Relaxed structures: YGaAlN3

In YGaAlN3, every Al atom was replaced by Sc or In. Each began in the structure of YGaAlN3, and the atoms and the lattice relaxed within its symmetry.

YGaScN3 (Cm), relaxed in PBEsol (VASP):
{"group": "Cm", "cell": {"a": 6.135, "b": 10.729, "c": 5.116, "beta": 90.01}, "sites": [["Ga", "4b", 0.3343, 0.33, 0.9842], ["N", "2a", 0.1949, 0.5, 0.9178], ["N", "2a", 0.3169, 0, 0.4232], ["N", "4b", 0.1489, 0.1842, 0.8865], ["N", "4b", 0.3443, 0.3238, 0.3634], ["Sc", "4b", 0.1637, 0.1735, 0.4717], ["Y", "2a", 0.1836, 0.5, 0.4612], ["Y", "2a", 0.3222, 0, 0.9623]]}

YGaInN3 (Cm), relaxed in PBEsol (VASP):
{"group": "Cm", "cell": {"a": 6.065, "b": 10.532, "c": 5.499, "beta": 90.28}, "sites": [["Ga", "4b", 0.3307, 0.3309, 0.9909], ["In", "4b", 0.1655, 0.173, 0.4902], ["N", "2a", 0.1955, 0.5, 0.9027], ["N", "2a", 0.3304, 0, 0.3934], ["N", "4b", 0.1434, 0.1855, 0.8837], ["N", "4b", 0.3426, 0.3269, 0.3423], ["Y", "2a", 0.1863, 0.5, 0.4841], ["Y", "2a", 0.3233, 0, 0.9816]]}

YGaScN3 (Cm), held on the lattice of YGaAlN3, relaxed in PBEsol (VASP):
{"group": "Cm", "cell": {"a": 5.81, "b": 10.175, "c": 5.166, "beta": 90.09}, "sites": [["Ga", "4b", 0.3317, 0.3307, 0.0147], ["N", "2a", 0.1948, 0.5, 0.0864], ["N", "2a", 0.3184, 0, 0.5817], ["N", "4b", 0.1457, 0.186, 0.1226], ["N", "4b", 0.3474, 0.3237, 0.6495], ["Sc", "4b", 0.1661, 0.1741, 0.5185], ["Y", "2a", 0.1862, 0.5, 0.5235], ["Y", "2a", 0.3188, 0, 0.0217]]}
